Ba2Ag (Pnma)

The starting structure is a calculated one from the Alexandria database (agm003294931).

Method
We optimised the atoms and lattice with plane-wave r2SCAN in VASP, keeping the symmetry. We then ran the hybrid HSE06 (VASP) on the result. For comparison we relaxed it with PBEsol (VASP) and the machine-learned potential PET-MAD-S 1.6.

Computing times, on virtual CPUs of a shared Intel Xeon server
Method | k-points | One run
r2SCAN (VASP) | 5×7×2 | not given
r2SCAN (GPAW) | 5×7×2 | 7.1 min on 8 CPUs
PBEsol (VASP) | 5×7×2 | not given
HSE06 (VASP) | 6×8×2 | not given
PET-MAD-S 1.6 | n/a | under 1 s on 1 CPU
One run is the wall time to compute the 12-atom cell from scratch, at fixed geometry with those k-points, plus any analysis of its bands, orbitals and charges, which differs between methods. HSE06 (VASP) takes its exact exchange from every second k-point along each axis.

HSE06 tends to make a metal's bands too wide and its moments too large, so a GGA is often nearer to measurement. The density of states is a broadened average over interpolated bands, and can be 20% or more from the value at the Fermi level itself.

Structure
The crystal is orthorhombic (Pnma). Its primitive cell in extended XYZ format, in Å:
12
Lattice="6.9668 0 0 0 4.898 0 0 0 16.6376" pbc="T T T"
Ag 6.163 1.225 0.272
Ag 0.804 3.674 16.366
Ag 4.287 3.674 8.591
Ag 2.68 1.225 8.047
Ba 4.417 1.225 11.019
Ba 2.55 3.674 5.619
Ba 6.034 3.674 2.7
Ba 0.933 1.225 13.938
Ba 5.987 1.225 6.808
Ba 0.98 3.674 9.83
Ba 4.463 3.674 15.127
Ba 2.503 1.225 1.511

Stability
At 0 K, PET-MAD-S 1.6 finds no imaginary vibration in a supercell of 48 atoms.

Properties
Property | r2SCAN | HSE06 | PBEsol | PET-MAD-S 1.6
Formation energy (eV/atom) | −0.176 | n/a | −0.161 | −0.199
Volume per atom (Å³) | 47.31 | n/a | 43.60 | 46.74
Bulk modulus (GPa) | n/a | n/a | n/a | 13
Density of states within 0.4 eV of E_F (states/eV per atom) | 1.14 | 0.96 | 1.14 | n/a

It has no band gap in r2SCAN. It has none in HSE06 either.